Relaxed structures: BiI3

In a sheet of BiI3, a fraction x of the Bi atoms was replaced by Sb. Every composition used one cell of 8 atoms with 2 of these sites, and the atoms and the in-plane lattice relaxed.

A sheet of BiI3, relaxed in r2SCAN (VASP):
8
Lattice="7.6982 0 0 -3.8491 6.6668 0 0 0 16.6176" pbc="T T F"
I 5.029 0 6.501
I 1.334 2.311 6.501
I -2.515 4.356 6.501
Bi 3.849 2.222 8.309
Bi 0 4.445 8.309
I 2.669 0 10.116
I -1.334 2.311 10.116
I 2.515 4.356 10.116

A sheet of BiI3, relaxed in LDA (SIESTA):
8
Lattice="7.3521 0 0 -3.6761 6.3671 0 0 0 16.6176" pbc="T T F"
I 4.945 0 6.498
I 1.204 2.085 6.498
I -2.472 4.282 6.498
Bi 3.676 2.122 8.309
Bi 0 4.245 8.309
I 2.407 0 10.12
I -1.204 2.085 10.12
I 2.472 4.282 10.12

A sheet of BiSbI6, relaxed in PBE (VASP):
8
Lattice="7.7472 0 0 -3.8736 6.7093 0 0 0 16.4874" pbc="T T F"
I 5.006 0.04 6.439
I 1.405 2.354 6.439
I 5.21 4.315 6.439
Sb 3.874 2.236 8.244
Bi 0 4.473 8.244
I 2.741 0.04 10.048
I 6.342 2.354 10.048
I 2.538 4.315 10.048

A sheet of BiSbI6, relaxed in r2SCAN (VASP):
8
Lattice="7.625 0 0 -3.8125 6.6035 0 0 0 16.4874" pbc="T T F"
I 4.982 0.037 6.453
I 1.354 2.271 6.453
I 5.102 4.296 6.453
Sb 3.813 2.201 8.244
Bi 0 4.402 8.244
I 2.643 0.037 10.035
I 6.271 2.271 10.035
I 2.523 4.296 10.035

A sheet of BiSbI6, relaxed in LDA (SIESTA):
8
Lattice="7.2995 0 0 -3.6497 6.3215 0 0 0 16.4874" pbc="T T F"
I 4.9 0.038 6.45
I 1.232 2.059 6.45
I 4.817 4.225 6.45
Sb 3.65 2.107 8.244
Bi 0 4.214 8.244
I 2.399 0.038 10.038
I 6.067 2.059 10.038
I 2.483 4.225 10.038

A sheet of SbI3, relaxed in PBE (VASP):
8
Lattice="7.6637 0 0 -3.8318 6.6369 0 0 0 16.3298" pbc="T T F"
I 4.954 0 6.377
I 1.355 2.347 6.377
I -2.477 4.29 6.377
Sb 3.832 2.212 8.165
Sb 0 4.425 8.165
I 2.71 0 9.953
I -1.355 2.347 9.953
I 2.477 4.29 9.953

A sheet of SbI3, relaxed in LDA (SIESTA):
8
Lattice="7.2449 0 0 -3.6225 6.2743 0 0 0 16.3298" pbc="T T F"
I 4.854 0 6.387
I 1.195 2.071 6.387
I -2.427 4.204 6.387
Sb 3.622 2.091 8.165
Sb 0 4.183 8.165
I 2.391 0 9.943
I -1.195 2.071 9.943
I 2.427 4.204 9.943
